Relaxed structures: KLaBr4

In KLaBr4, every Br atom was replaced by Cl or I. Each began in the structure of KLaBr4, and the atoms and the lattice relaxed within its symmetry.

KLaBr4 (P4/mmm), relaxed in HSE06 (our DFT code):
{"group": "P4/mmm", "cell": {"a": 5.152, "c": 7.838}, "sites": [["Br", "4i", 0, 0.5, 0.2769], ["K", "1a", 0, 0, 0], ["La", "1d", 0.5, 0.5, 0.5]]}

KLaBr4 (P4/mmm), relaxed in PBEsol (Quantum ESPRESSO):
{"group": "P4/mmm", "cell": {"a": 5.077, "c": 7.681}, "sites": [["Br", "4i", 0, 0.5, 0.2745], ["K", "1a", 0, 0, 0], ["La", "1d", 0.5, 0.5, 0.5]]}

KLaBr4 (P4/mmm), relaxed in r2SCAN (our DFT code):
{"group": "P4/mmm", "cell": {"a": 5.155, "c": 7.754}, "sites": [["Br", "4i", 0, 0.5, 0.2737], ["K", "1a", 0, 0, 0], ["La", "1d", 0.5, 0.5, 0.5]]}

KLaBr4 (P4/mmm), relaxed in LDA+SOC (our DFT code):
{"group": "P4/mmm", "cell": {"a": 5.014, "c": 7.464}, "sites": [["Br", "4i", 0, 0.5, 0.2697], ["K", "1a", 0, 0, 0], ["La", "1d", 0.5, 0.5, 0.5]]}

KLaBr4 (P4/mmm), relaxed in BEEF-vdW (VASP):
{"group": "P4/mmm", "cell": {"a": 5.219, "c": 7.902}, "sites": [["Br", "4i", 0, 0.5, 0.2761], ["K", "1a", 0, 0, 0], ["La", "1d", 0.5, 0.5, 0.5]]}

KLaBr4 (P4/mmm), relaxed in LAK (VASP):
{"group": "P4/mmm", "cell": {"a": 5.195, "c": 7.704}, "sites": [["Br", "4i", 0, 0.5, 0.2695], ["K", "1a", 0, 0, 0], ["La", "1d", 0.5, 0.5, 0.5]]}

KLaCl4 (P4/mmm), relaxed in HSE06 (our DFT code):
{"group": "P4/mmm", "cell": {"a": 4.874, "c": 7.44}, "sites": [["Cl", "4i", 0, 0.5, 0.2786], ["K", "1a", 0, 0, 0], ["La", "1d", 0.5, 0.5, 0.5]]}

KLaCl4 (P4/mmm), relaxed in PBEsol (Quantum ESPRESSO):
{"group": "P4/mmm", "cell": {"a": 4.806, "c": 7.304}, "sites": [["Cl", "4i", 0, 0.5, 0.2765], ["K", "1a", 0, 0, 0], ["La", "1d", 0.5, 0.5, 0.5]]}

KLaCl4 (P4/mmm), relaxed in r2SCAN (our DFT code):
{"group": "P4/mmm", "cell": {"a": 4.875, "c": 7.364}, "sites": [["Cl", "4i", 0, 0.5, 0.2756], ["K", "1a", 0, 0, 0], ["La", "1d", 0.5, 0.5, 0.5]]}

KLaCl4 (P4/mmm), relaxed in LDA+SOC (our DFT code):
{"group": "P4/mmm", "cell": {"a": 4.747, "c": 7.099}, "sites": [["Cl", "4i", 0, 0.5, 0.2717], ["K", "1a", 0, 0, 0], ["La", "1d", 0.5, 0.5, 0.5]]}

KLaCl4 (P4/mmm), relaxed in BEEF-vdW (VASP):
{"group": "P4/mmm", "cell": {"a": 4.93, "c": 7.497}, "sites": [["Cl", "4i", 0, 0.5, 0.2783], ["K", "1a", 0, 0, 0], ["La", "1d", 0.5, 0.5, 0.5]]}

KLaCl4 (P4/mmm), relaxed in LAK (VASP):
{"group": "P4/mmm", "cell": {"a": 4.899, "c": 7.296}, "sites": [["Cl", "4i", 0, 0.5, 0.2715], ["K", "1a", 0, 0, 0], ["La", "1d", 0.5, 0.5, 0.5]]}

KLaI4 (P4/mmm), unstable to distortion according to a learned potential, relaxed in PBEsol (Quantum ESPRESSO):
{"group": "P4/mmm", "cell": {"a": 5.494, "c": 8.235}, "sites": [["I", "4i", 0, 0.5, 0.2727], ["K", "1a", 0, 0, 0], ["La", "1d", 0.5, 0.5, 0.5]]}

KLaI4 (P4/mmm), unstable to distortion according to a learned potential, relaxed in r2SCAN (our DFT code):
{"group": "P4/mmm", "cell": {"a": 5.595, "c": 8.35}, "sites": [["I", "4i", 0, 0.5, 0.2721], ["K", "1a", 0, 0, 0], ["La", "1d", 0.5, 0.5, 0.5]]}

KLaI4 (P4/mmm), unstable to distortion according to a learned potential, relaxed in LDA+SOC (our DFT code):
{"group": "P4/mmm", "cell": {"a": 5.43, "c": 8.012}, "sites": [["I", "4i", 0, 0.5, 0.268], ["K", "1a", 0, 0, 0], ["La", "1d", 0.5, 0.5, 0.5]]}

KLaI4 (P4/mmm), unstable to distortion according to a learned potential, relaxed in BEEF-vdW (VASP):
{"group": "P4/mmm", "cell": {"a": 5.653, "c": 8.483}, "sites": [["I", "4i", 0, 0.5, 0.2739], ["K", "1a", 0, 0, 0], ["La", "1d", 0.5, 0.5, 0.5]]}

KLaI4 (P4/mmm), unstable to distortion according to a learned potential, relaxed in LAK (VASP):
{"group": "P4/mmm", "cell": {"a": 5.66, "c": 8.334}, "sites": [["I", "4i", 0, 0.5, 0.2682], ["K", "1a", 0, 0, 0], ["La", "1d", 0.5, 0.5, 0.5]]}

KLaCl4 (P4/mmm), held on the lattice of KLaBr4, relaxed in HSE06 (our DFT code):
{"group": "P4/mmm", "cell": {"a": 5.152, "c": 7.837}, "sites": [["Cl", "4i", 0, 0.5, 0.2914], ["K", "1a", 0, 0, 0], ["La", "1d", 0.5, 0.5, 0.5]]}

KLaCl4 (P4/mmm), held on the lattice of KLaBr4, relaxed in PBEsol (Quantum ESPRESSO):
{"group": "P4/mmm", "cell": {"a": 5.077, "c": 7.681}, "sites": [["Cl", "4i", 0, 0.5, 0.2896], ["K", "1a", 0, 0, 0], ["La", "1d", 0.5, 0.5, 0.5]]}

KLaCl4 (P4/mmm), held on the lattice of KLaBr4, relaxed in r2SCAN (our DFT code):
{"group": "P4/mmm", "cell": {"a": 5.155, "c": 7.754}, "sites": [["Cl", "4i", 0, 0.5, 0.2883], ["K", "1a", 0, 0, 0], ["La", "1d", 0.5, 0.5, 0.5]]}

KLaCl4 (P4/mmm), held on the lattice of KLaBr4, relaxed in LDA+SOC (our DFT code):
{"group": "P4/mmm", "cell": {"a": 5.014, "c": 7.464}, "sites": [["Cl", "4i", 0, 0.5, 0.285], ["K", "1a", 0, 0, 0], ["La", "1d", 0.5, 0.5, 0.5]]}

KLaCl4 (P4/mmm), held on the lattice of KLaBr4, relaxed in BEEF-vdW (VASP):
{"group": "P4/mmm", "cell": {"a": 5.219, "c": 7.902}, "sites": [["Cl", "4i", 0, 0.5, 0.2899], ["K", "1a", 0, 0, 0], ["La", "1d", 0.5, 0.5, 0.5]]}

KLaCl4 (P4/mmm), held on the lattice of KLaBr4, relaxed in LAK (VASP):
{"group": "P4/mmm", "cell": {"a": 5.195, "c": 7.705}, "sites": [["Cl", "4i", 0, 0.5, 0.2847], ["K", "1a", 0, 0, 0], ["La", "1d", 0.5, 0.5, 0.5]]}
